Crystal record: Mg3La3Pt2Li (P-62m)

Mg3La3Pt2Li was modelled from Mg3La3Pt2Pd (P-62m) by replacing Pd by Li.

Structure relaxed by r2SCAN in the program VASP. Relaxed separately: PBEsol (VASP) and the machine-learned potential PET-OMat-S.

Computing times, on virtual CPUs of a shared Intel Xeon server
Method | k-points | One run
r2SCAN (VASP) | 5×5×8 | 3.5 min on 4 CPUs
PBEsol (VASP) | 5×5×8 | 3.7 min on 1 CPU
OFR2 (VASP) | 5×5×8 | 12 min on 2 CPUs
SCAN (VASP) | 5×5×8 | 21 min on 1 CPU
PET-OMat-S | n/a | under 1 s on 1 CPU
One run is the wall time to compute the 9-atom cell from scratch, at fixed geometry with those k-points, plus any analysis of its bands, orbitals and charges, which differs between methods.

The density of states is a broadened average over interpolated bands, and can be 20% or more from the value at the Fermi level itself.

The crystal is hexagonal, P-62m (No. 189), with a = 7.845 Å, c = 4.135 Å. Its sites are Mg 3g (0, 0.7538, 1/2); Li 1a (0, 0, 0); La 3f (0, 0.4263, 0); Pt 2d (1/3, 2/3, 1/2).

Formation energy (eV/atom): r2SCAN gives −0.666, PBEsol gives −0.584, PET-OMat-S gives −0.619
Volume per atom (Å³): r2SCAN gives 24.49, PBEsol gives 23.61, PET-OMat-S gives 24.62
Bulk modulus (GPa): PET-OMat-S gives 52
Density of states at E_F (states/eV per atom): r2SCAN gives 0.70, PBEsol gives 0.70

It has no band gap in r2SCAN. r2SCAN in the program GPAW has no result, as it didn't converge within the allowed steps.

At 0 K, PET-OMat-S finds no imaginary vibration in a supercell of 18 atoms.